Computed properties of CaPdCoP2 (I-4m2)

CaPdCoP2 was built from CaAgCoAs2 (I-4m2; itself made from BaPd2As2 by substitution) by replacing Ag by Pd, then replacing As by P.

We optimised the atoms and lattice with plane-wave PBE in Quantum ESPRESSO, keeping the symmetry. We then ran r2SCAN (our DFT code) on the result. For comparison we relaxed it with the machine-learned potential PET-OMat-S.

Computing times, on virtual CPUs of a shared Intel Xeon (Granite Rapids) server
Method | k-points | One run
PBE (Quantum ESPRESSO) | 7×7×3 | 96 s on 8 CPUs
r2SCAN (our DFT code) | 7×7×3 | not given
PET-OMat-S | n/a | under 1 s on 1 CPU
One run is the wall time to compute the 10-atom cell from scratch, at fixed geometry with those k-points, plus any analysis of its bands, orbitals and charges, which differs between methods.

The density of states is a broadened average over interpolated bands, and can be 20% or more from the value at the Fermi level itself. The formation energy's elemental references include orthorhombic P. Bulk CaPdCoP2 was computed with one antiparallel order, which can lower its symmetry. At its relaxed geometry under PBE, the parallel order ends about 25 meV per magnetic atom higher, and no other order was tried.

The crystal is tetragonal (I-4m2). Its 10-atom cell in extended XYZ format, in Å:
10
Lattice="0 4.0095 0 -4.0095 0 0 0 0 9.6977" pbc="T T T"
Ca 0 0 9.698
Ca -2.005 2.005 4.849
Co -2.005 0 7.273
Co 0 2.005 2.424
P 0 0 5.978
P -2.005 2.005 8.568
P -2.005 2.005 1.129
P 0 0 3.719
Pd 0 2.005 7.273
Pd -2.005 0 2.424

At 0 K, PET-OMat-S finds no imaginary vibration in a supercell of 40 atoms.

Property | Method and value
Formation energy (eV/atom) | PBE gives −0.759, PET-OMat-S gives −0.777
Volume per atom (Å³) | PBE gives 15.59, PET-OMat-S gives 15.58
Bulk modulus (GPa) | PET-OMat-S gives 110
Density of states within 0.4 eV of E_F (states/eV per atom) | PBE gives 0.53, r2SCAN gives 0.38

It has no band gap in PBE.